Relaxed structures: ZrNi2Sn

Films of ZrNi2Sn with (110) faces were cut to different thicknesses. Each has the bulk's composition, and bare surfaces. The in-plane lattice was held at the bulk's, and all atoms relaxed.

ZrNi2Sn (Fm-3m), relaxed in r2SCAN (VASP):
{"group": "Fm-3m", "cell": {"a": 6.265}, "sites": [["Ni", "8c", 0.25, 0.25, 0.25], ["Sn", "4b", 0, 0, 0.5], ["Zr", "4a", 0, 0, 0]]}

ZrNi2Sn (Fm-3m), relaxed in BEEF-vdW (VASP):
{"group": "Fm-3m", "cell": {"a": 6.335}, "sites": [["Ni", "8c", 0.25, 0.25, 0.25], ["Sn", "4b", 0, 0, 0.5], ["Zr", "4a", 0, 0, 0]]}

The (110) surface of ZrNi2Sn (Fm-3m), 4.4 Å film, relaxed in r2SCAN (VASP):
8
Lattice="4.4305 0 0 0 6.2656 0 0 0 15.2023" pbc="T T F"
Sn 2.215 0 6.349
Zr 2.215 3.133 6.474
Ni 0 1.567 6.741
Ni 0 4.698 6.741
Ni 2.215 1.566 8.461
Ni 2.215 4.7 8.461
Zr 0 0 8.728
Sn 0 3.133 8.854

The (110) surface of ZrNi2Sn (Fm-3m), 4.4 Å film, relaxed in PBEsol (VASP):
8
Lattice="4.4045 0 0 0 6.2289 0 0 0 15.2023" pbc="T T F"
Sn 2.202 0 6.342
Zr 2.202 3.114 6.484
Ni 0 1.564 6.747
Ni 0 4.665 6.747
Ni 2.202 1.55 8.455
Ni 2.202 4.679 8.455
Zr 0 0 8.718
Sn 0 3.114 8.86

The (110) surface of ZrNi2Sn (Fm-3m), 4.4 Å film, relaxed in BEEF-vdW (VASP):
8
Lattice="4.4792 0 0 0 6.3345 0 0 0 15.2023" pbc="T T F"
Sn 2.24 0 6.27
Zr 2.24 3.167 6.513
Ni 0 1.644 6.717
Ni 0 4.69 6.717
Ni 2.24 1.523 8.485
Ni 2.24 4.811 8.485
Zr 0 0 8.69
Sn 0 3.167 8.933

The (110) surface of ZrNi2Sn (Fm-3m), 4.4 Å film, relaxed in LDA (SIESTA):
8
Lattice="4.3712 0 0 0 6.1818 0 0 0 15.2023" pbc="T T F"
Sn 2.186 0 6.284
Zr 2.186 3.091 6.523
Ni 0 1.608 6.768
Ni 0 4.574 6.768
Ni 2.186 1.483 8.434
Ni 2.186 4.699 8.434
Zr 0 0 8.679
Sn 0 3.091 8.919

The (110) surface of ZrNi2Sn (Fm-3m), 6.6 Å film, relaxed in r2SCAN (VASP):
12
Lattice="4.4305 0 0 0 6.2656 0 0 0 17.4047" pbc="T T F"
Sn 2.215 0 6.423
Zr 2.215 3.133 6.486
Ni 0 1.591 6.621
Ni 0 4.674 6.621
Zr 0 0 8.702
Ni 2.215 1.656 8.702
Sn 0 3.133 8.702
Ni 2.215 4.609 8.702
Ni 0 1.591 10.783
Ni 0 4.674 10.783
Zr 2.215 3.133 10.919
Sn 2.215 0 10.982

The (110) surface of ZrNi2Sn (Fm-3m), 6.6 Å film, relaxed in PBEsol (VASP):
12
Lattice="4.4045 0 0 0 6.2289 0 0 0 17.4047" pbc="T T F"
Sn 2.202 0 6.433
Zr 2.202 3.114 6.505
Ni 0 1.574 6.626
Ni 0 4.655 6.626
Zr 0 0 8.702
Ni 2.202 1.64 8.702
Sn 0 3.114 8.702
Ni 2.202 4.589 8.702
Ni 0 1.574 10.779
Ni 0 4.655 10.779
Zr 2.202 3.114 10.9
Sn 2.202 0 10.972

The (110) surface of ZrNi2Sn (Fm-3m), 6.6 Å film, relaxed in BEEF-vdW (VASP):
12
Lattice="4.4792 0 0 0 6.3345 0 0 0 17.4047" pbc="T T F"
Sn 2.24 0 6.35
Zr 2.24 3.167 6.501
Ni 0 1.614 6.577
Ni 0 4.721 6.577
Zr 0 0 8.702
Ni 2.24 1.622 8.702
Sn 0 3.167 8.702
Ni 2.24 4.712 8.702
Ni 0 1.614 10.828
Ni 0 4.721 10.828
Zr 2.24 3.167 10.903
Sn 2.24 0 11.054

The (110) surface of ZrNi2Sn (Fm-3m), 6.6 Å film, relaxed in LDA (SIESTA):
12
Lattice="4.3712 0 0 0 6.1818 0 0 0 17.4047" pbc="T T F"
Sn 2.186 0 6.426
Zr 2.186 3.091 6.531
Ni 0 1.572 6.648
Ni 0 4.61 6.648
Zr 0 0 8.702
Ni 2.186 1.599 8.702
Sn 0 3.091 8.702
Ni 2.186 4.582 8.702
Ni 0 1.572 10.757
Ni 0 4.61 10.757
Zr 2.186 3.091 10.874
Sn 2.186 0 10.979

The (110) surface of ZrNi2Sn (Fm-3m), 8.8 Å film, relaxed in r2SCAN (VASP):
16
Lattice="4.4305 0 0 0 6.2656 0 0 0 19.607" pbc="T T F"
Sn 2.215 0 6.328
Zr 2.215 3.133 6.407
Ni 0 1.606 6.699
Ni 0 4.659 6.699
Ni 2.215 1.634 8.514
Ni 2.215 4.631 8.514
Zr 0 0 8.719
Sn 0 3.133 8.797
Sn 2.215 0 10.81
Zr 2.215 3.133 10.888
Ni 0 1.498 11.094
Ni 0 4.767 11.094
Ni 2.215 1.527 12.909
Ni 2.215 4.739 12.909
Zr 0 0 13.2
Sn 0 3.133 13.279

The (110) surface of ZrNi2Sn (Fm-3m), 8.8 Å film, relaxed in PBEsol (VASP):
16
Lattice="4.4045 0 0 0 6.2289 0 0 0 19.607" pbc="T T F"
Sn 2.202 0 6.349
Zr 2.202 3.114 6.423
Ni 0 1.603 6.717
Ni 0 4.626 6.717
Ni 2.202 1.628 8.516
Ni 2.202 4.601 8.516
Zr 0 0 8.725
Sn 0 3.114 8.817
Sn 2.202 0 10.79
Zr 2.202 3.114 10.882
Ni 0 1.486 11.091
Ni 0 4.742 11.091
Ni 2.202 1.512 12.89
Ni 2.202 4.717 12.89
Zr 0 0 13.184
Sn 0 3.114 13.258

The (110) surface of ZrNi2Sn (Fm-3m), 8.8 Å film, relaxed in BEEF-vdW (VASP):
16
Lattice="4.4792 0 0 0 6.3345 0 0 0 19.607" pbc="T T F"
Sn 2.24 0 6.255
Zr 2.24 3.167 6.402
Ni 0 1.641 6.645
Ni 0 4.693 6.645
Ni 2.24 1.624 8.523
Ni 2.24 4.71 8.523
Zr 0 0 8.701
Sn 0 3.167 8.791
Sn 2.24 0 10.816
Zr 2.24 3.167 10.906
Ni 0 1.543 11.084
Ni 0 4.792 11.084
Ni 2.24 1.526 12.962
Ni 2.24 4.809 12.962
Zr 0 0 13.205
Sn 0 3.167 13.352

The (110) surface of ZrNi2Sn (Fm-3m), 8.8 Å film, relaxed in LDA (SIESTA):
16
Lattice="4.3712 0 0 0 6.1818 0 0 0 19.607" pbc="T T F"
Sn 2.186 0 6.354
Zr 2.186 3.091 6.444
Ni 0 1.622 6.755
Ni 0 4.56 6.755
Ni 2.186 1.621 8.521
Ni 2.186 4.56 8.521
Zr 0 0 8.705
Sn 0 3.091 8.863
Sn 2.186 0 10.744
Zr 2.186 3.091 10.902
Ni 0 1.47 11.086
Ni 0 4.712 11.086
Ni 2.186 1.469 12.852
Ni 2.186 4.712 12.852
Zr 0 0 13.163
Sn 0 3.091 13.253

The (110) surface of ZrNi2Sn (Fm-3m), 11.0 Å film, relaxed in r2SCAN (VASP):
20
Lattice="4.4305 0 0 0 6.2656 0 0 0 21.8094" pbc="T T F"
Sn 2.215 0 6.36
Zr 2.215 3.133 6.439
Ni 0 1.592 6.654
Ni 0 4.674 6.654
Ni 2.215 1.615 8.593
Ni 2.215 4.65 8.593
Zr 0 0 8.698
Sn 0 3.133 8.726
Sn 2.215 0 10.905
Ni 0 1.578 10.905
Zr 2.215 3.133 10.905
Ni 0 4.688 10.905
Zr 0 0 13.112
Sn 0 3.133 13.083
Ni 2.215 1.615 13.216
Ni 2.215 4.65 13.216
Ni 0 1.592 15.156
Ni 0 4.674 15.156
Sn 2.215 0 15.45
Zr 2.215 3.133 15.371

The (110) surface of ZrNi2Sn (Fm-3m), 11.0 Å film, relaxed in PBEsol (VASP):
20
Lattice="4.4045 0 0 0 6.2289 0 0 0 21.8094" pbc="T T F"
Sn 2.202 0 6.379
Zr 2.202 3.114 6.459
Ni 0 1.581 6.671
Ni 0 4.648 6.671
Ni 2.202 1.606 8.599
Ni 2.202 4.623 8.599
Zr 0 0 8.708
Sn 0 3.114 8.741
Sn 2.202 0 10.905
Ni 0 1.562 10.905
Zr 2.202 3.114 10.905
Ni 0 4.667 10.905
Zr 0 0 13.102
Sn 0 3.114 13.069
Ni 2.202 1.606 13.21
Ni 2.202 4.623 13.21
Ni 0 1.581 15.138
Ni 0 4.648 15.138
Sn 2.202 0 15.43
Zr 2.202 3.114 15.351

The (110) surface of ZrNi2Sn (Fm-3m), 11.0 Å film, relaxed in BEEF-vdW (VASP):
20
Lattice="4.4792 0 0 0 6.3345 0 0 0 21.8094" pbc="T T F"
Sn 2.24 0 6.274
Zr 2.24 3.167 6.418
Ni 0 1.631 6.58
Ni 0 4.703 6.58
Ni 2.24 1.607 8.584
Ni 2.24 4.728 8.584
Zr 0 0 8.657
Sn 0 3.167 8.712
Sn 2.24 0 10.905
Ni 0 1.579 10.905
Zr 2.24 3.167 10.905
Ni 0 4.756 10.905
Sn 0 3.167 13.098
Zr 0 0 13.152
Ni 2.24 1.607 13.225
Ni 2.24 4.728 13.225
Ni 0 1.631 15.229
Ni 0 4.703 15.229
Zr 2.24 3.167 15.391
Sn 2.24 0 15.535

The (110) surface of ZrNi2Sn (Fm-3m), 11.0 Å film, relaxed in LDA (SIESTA):
20
Lattice="4.3712 0 0 0 6.1818 0 0 0 21.8094" pbc="T T F"
Sn 2.186 0 6.388
Zr 2.186 3.091 6.504
Ni 0 1.596 6.714
Ni 0 4.586 6.714
Ni 2.186 1.578 8.629
Ni 2.186 4.604 8.629
Zr 0 0 8.702
Sn 0 3.091 8.786
Sn 2.186 0 10.905
Ni 0 1.516 10.905
Zr 2.186 3.091 10.905
Ni 0 4.666 10.905
Sn 0 3.091 13.024
Zr 0 0 13.108
Ni 2.186 1.578 13.18
Ni 2.186 4.604 13.18
Ni 0 1.596 15.095
Ni 0 4.586 15.095
Zr 2.186 3.091 15.305
Sn 2.186 0 15.421
